Cs2SnSe3 (Cmcm)

Cs2SnSe3 was derived from Cs2ZrSe3 (Cmcm) by replacing Zr by Sn.

Structure relaxed by HSE06 in our DFT code. Relaxed separately: r2SCAN (our DFT code) and the machine-learned potential MACE-MPA-0+D3(BJ).

Computing times, on virtual CPUs of a shared AMD EPYC server
Method | k-points | One run
HSE06 (our DFT code) | 3×3×3 | 67 s on 2 CPUs
r2SCAN (our DFT code) | 4×4×4 | 1.9 min on 1 CPU
SCAN (VASP) | 4×4×4 | not given
TASK (VASP) | 4×4×4 | not given
DD-r2SCANH (VASP) | 2×2×2 | not given
MACE-MPA-0+D3(BJ) | n/a | under 1 s on 1 CPU
One run is the wall time to compute the 12-atom cell from scratch, at fixed geometry with those k-points, plus any analysis of its bands, orbitals and charges, which differs between methods. One run of DD-r2SCANH (VASP) leaves out the run for its permittivity. Semilocal runs correct the energies, forces and stresses of HSE06 (our DFT code) for a coarse k-mesh, and a single run's time leaves them out.

A machine-learned potential finds that this structure, once disturbed, distorts and gains at least 14 meV per atom.

The crystal is orthorhombic (Cmcm). Its primitive cell in extended XYZ format, in Å:
12
Lattice="6.7159 -4.7865 0 6.7159 4.7865 0 0 0 7.2749" pbc="T T T"
Se 6.716 3.289 1.819
Se 6.716 -3.289 5.456
Se 4.931 0 0
Se 8.501 0 0
Se 8.501 0 3.637
Se 4.931 0 3.637
Sn 6.716 0.793 1.819
Sn 6.716 -0.793 5.456
Cs 8.797 -3.24 1.819
Cs 4.635 3.24 5.456
Cs 8.797 3.24 5.456
Cs 4.635 -3.24 1.819

Property | HSE06 | r2SCAN | MACE-MPA-0+D3(BJ)
Band gap (eV) | 1.38 | 0.95 | n/a
Formation energy (eV/atom) | −0.974 | −1.054 | −0.935
Volume per atom (Å³) | 38.98 | 38.62 | 37.77
Harmonic-mean electron mass (m_e) | n/a | 0.766 | n/a
Highest TO phonon at Γ (cm⁻¹) | 250 | 247 | 230

In HSE06 the gap is nearly direct. The hybrid DD-r2SCANH in the program VASP disagrees on the band gap, giving 2.19 eV. PBEsol in our DFT code disagrees on the band gap, giving 0.54 eV.

A sample of this composition has been made, with a cell that fits C2/m (Sheldrick et al., 1989).

At 0 K, HSE06 finds a vibration that is very soft or unstable.